Relaxed structures: CrFeB8

In CrFeB8, every Cr atom was replaced by Mo or Re. Each began in the structure of CrFeB8, and the atoms and the lattice relaxed within its symmetry.

CrFeB8 (C2/m), unstable to distortion according to a learned potential, relaxed in PBE (VASP):
{"group": "C2/m", "cell": {"a": 7.115, "b": 2.952, "c": 7.096, "beta": 98.45}, "sites": [["B", "4i", 0.0682, 0.5, 0.2256], ["B", "4i", 0.0692, 0, 0.7308], ["B", "4i", 0.2271, 0.5, 0.0673], ["B", "4i", 0.2296, 0, 0.5709], ["Cr", "2d", 0, 0.5, 0.5], ["Fe", "2a", 0, 0, 0]]}

ReFeB8 (C2/m), held on the lattice of CrFeB8, relaxed in PBE (VASP):
{"group": "C2/m", "cell": {"a": 7.114, "b": 2.952, "c": 7.095, "beta": 98.45}, "sites": [["B", "4i", 0.0671, 0.5, 0.2141], ["B", "4i", 0.0709, 0, 0.7403], ["B", "4i", 0.2254, 0.5, 0.0613], ["B", "4i", 0.2292, 0, 0.5856], ["Fe", "2a", 0, 0, 0], ["Re", "2d", 0, 0.5, 0.5]]}
